Relaxed structures: CoFe

The outermost plane of Fe on both faces of a (110) film of CoFe was replaced by Ti, Ga or Hf. The film has 10 atoms in its cell. They relaxed, at the in-plane lattice that an earlier step gave it.

A (110) film of CoFe, about 10 Å thick, spin-polarized, relaxed in PBE:
10
Lattice="2.845 0 0 0 4.0234 0 0 0 21.0468" pbc="T T F"
Fe 0 2.012 6.48
Co 1.422 0 6.618
Fe 0 0 8.503
Co 1.422 2.012 8.511
Co 1.422 0 10.523
Fe 0 2.012 10.523
Fe 0 0 12.544
Co 1.422 2.012 12.536
Co 1.422 0 14.428
Fe 0 2.012 14.567

A (110) film of CoFe, about 10 Å thick, with Ti for the outermost Fe, spin-polarized, relaxed in PBE:
10
Lattice="2.845 0 0 0 4.0234 0 0 0 21.0946" pbc="T T F"
Ti 0 2.012 6.297
Co 1.422 0 6.66
Fe 0 0 8.546
Co 1.422 2.012 8.52
Co 1.422 0 10.547
Fe 0 2.012 10.547
Fe 0 0 12.549
Co 1.422 2.012 12.575
Co 1.422 0 14.435
Ti 0 2.012 14.798

A (110) film of CoFe, about 10 Å thick, with Ga for the outermost Fe, spin-polarized, relaxed in PBE:
10
Lattice="2.845 0 0 0 4.0234 0 0 0 21.0946" pbc="T T F"
Ga 0 2.012 6.392
Co 1.422 0 6.622
Fe 0 0 8.517
Co 1.422 2.012 8.589
Co 1.422 0 10.547
Fe 0 2.012 10.547
Co 1.422 2.012 12.506
Fe 0 0 12.577
Co 1.422 0 14.473
Ga 0 2.012 14.702

A (110) film of CoFe, about 10 Å thick, with Hf for the outermost Fe, spin-polarized, relaxed in PBE:
10
Lattice="2.845 0 0 0 4.0234 0 0 0 21.0946" pbc="T T F"
Hf 0 2.012 6.115
Co 1.422 0 6.659
Fe 0 0 8.547
Co 1.422 2.012 8.529
Co 1.422 0 10.547
Fe 0 2.012 10.547
Fe 0 0 12.547
Co 1.422 2.012 12.566
Co 1.422 0 14.435
Hf 0 2.012 14.98
